Relaxed structures: K2SnCl6

A uniaxial stress strained K2SnCl6 along [110]. Positive strain is tensile. The atoms and the rest of the lattice relaxed, so that the only stress is the imposed one.

K2SnCl6 (Fm-3m), -0.75% uniaxial strain along [110], relaxed in PBEsol (GPAW):
{"group": "Immm", "cell": {"a": 6.962, "b": 7.018, "c": 9.955}, "sites": [["Cl", "4i", 0, 0, 0.245], ["Cl", "8n", 0.2471, 0.2458, 0], ["K", "4j", 0, 0.5, 0.2494], ["Sn", "2a", 0, 0, 0]]}

K2SnCl6 (Fm-3m), -1.5% uniaxial strain along [110], relaxed in PBEsol (GPAW):
{"group": "Immm", "cell": {"a": 6.909, "b": 7.022, "c": 9.99}, "sites": [["Cl", "4i", 0, 0, 0.2444], ["Cl", "8n", 0.2484, 0.2458, 0], ["K", "4j", 0, 0.5, 0.2487], ["Sn", "2a", 0, 0, 0]]}

K2SnCl6 (Fm-3m), -2.25% uniaxial strain along [110], relaxed in PBEsol (GPAW):
{"group": "Immm", "cell": {"a": 6.857, "b": 7.026, "c": 10.025}, "sites": [["Cl", "4i", 0, 0, 0.2437], ["Cl", "8n", 0.2497, 0.2459, 0], ["K", "4j", 0, 0.5, 0.2478], ["Sn", "2a", 0, 0, 0]]}

K2SnCl6 (Fm-3m), -2.25% uniaxial strain along [110], other dimensions held, relaxed in PBEsol (GPAW):
{"group": "Immm", "cell": {"a": 6.857, "b": 7.015, "c": 9.92}, "sites": [["Cl", "4i", 0, 0, 0.2458], ["Cl", "8n", 0.2497, 0.2462, 0], ["K", "4j", 0, 0.5, 0.248], ["Sn", "2a", 0, 0, 0]]}
